AsSe5F (P1)

This crystal was built from AsS5F (P1) by replacing S by Se.

We optimised the atoms and lattice with plane-wave rVV10 in our DFT code. For comparison we relaxed it with the hybrid HSE06+D3(BJ) (our DFT code) and r2SCAN+D3(BJ) (our DFT code).

Computing times, on virtual CPUs of a shared AMD EPYC server
Method | k-points | One run
rVV10 (our DFT code) | 6×6×3 | 64 s on 1 CPU
r2SCAN+D3(BJ) (our DFT code) | 6×6×3 | 54 s on 1 CPU
RS-DDH (VASP) | 3×3×2 | not given
HSE06+D3(BJ) (our DFT code) | 4×4×2 | 1.9 min on 1 CPU
One run is the wall time to compute the 7-atom cell from scratch, at fixed geometry with those k-points, plus any analysis of its bands, orbitals and charges, which differs between methods. One run of RS-DDH (VASP) leaves out the run for its permittivity. Semilocal runs correct the energies, forces and stresses of HSE06+D3(BJ) (our DFT code) for a coarse k-mesh, and a single run's time leaves them out.

The cell's proportions changed by 30% as it relaxed. HSE06+D3(BJ) (our DFT code): In tests on layered crystals, this functional made a layer's own lattice about 1% too small, and put the layers about 3% too close. The HSE06+D3(BJ) k-mesh is coarse, which can put its gap about 0.05 eV off. The geometry comes from the rVV10 functional, which tends to make lattice constants too large, by up to about 3%.

Triclinic, P1 (No. 1), with a = 4.100 Å, b = 5.073 Å, c = 9.108 Å, α = 76.7°, β = 79.0°, γ = 87.9°
F (0.236, 0.380, 0.054)
Se (0.811, 0.297, 0.775), (0.225, 0.633, 0.319), (0.164, 0.877, 0.520), (0.569, 0.250, 0.413), (0.506, 0.881, 0.882)
As (0.997, 0.099, 0.018)

At 0 K, rVV10 finds no imaginary vibration at the zone centre, though r2SCAN+D3(BJ) finds a vibration that is very soft or unstable.

Property | Method and value
Band gap (eV) | rVV10 gives 0.99, HSE06+D3(BJ) gives 1.66, r2SCAN+D3(BJ) gives 1.19
Formation energy (eV/atom) | rVV10 gives −0.350, HSE06+D3(BJ) gives −0.335, r2SCAN+D3(BJ) gives −0.370
Volume per atom (Å³) | rVV10 gives 25.86, HSE06+D3(BJ) gives 24.47, r2SCAN+D3(BJ) gives 26.04
Bulk modulus (GPa) | rVV10 gives 18, HSE06+D3(BJ) gives 16, r2SCAN+D3(BJ) gives 13

In rVV10 the gap is indirect; the valence edge is mainly Se p; the conduction edge is mainly Se p. BEEF-vdW in the program VASP disagrees on the volume per atom, giving 31.74 Å³. The machine-learned potential SevenNet-0+D3(BJ) has no result, as it relaxes the crystal to another structure.